Relaxed structures: HfZrS4

Hydrostatic pressure was applied to HfZrS4. The atoms and the lattice relaxed at each pressure.

HfZrS4 (P-3m1), at 1 GPa, relaxed in PBE+D3(BJ) (VASP):
{"group": "P-3m1", "cell": {"a": 3.6, "c": 11.279}, "sites": [["Hf", "1a", 0, 0, 0], ["S", "2d", "1/3", "2/3", 0.1284], ["S", "2d", "1/3", "2/3", 0.6305], ["Zr", "1b", 0, 0, 0.5]]}

HfZrS4 (P-3m1), at 2 GPa, relaxed in PBE+D3(BJ) (VASP):
{"group": "P-3m1", "cell": {"a": 3.584, "c": 11.137}, "sites": [["Hf", "1a", 0, 0, 0], ["S", "2d", "1/3", "2/3", 0.1303], ["S", "2d", "1/3", "2/3", 0.6325], ["Zr", "1b", 0, 0, 0.5]]}

HfZrS4 (P-3m1), at 4 GPa, relaxed in PBE+D3(BJ) (VASP):
{"group": "P-3m1", "cell": {"a": 3.555, "c": 10.933}, "sites": [["Hf", "1a", 0, 0, 0], ["S", "2d", "1/3", "2/3", 0.1332], ["S", "2d", "1/3", "2/3", 0.6354], ["Zr", "1b", 0, 0, 0.5]]}
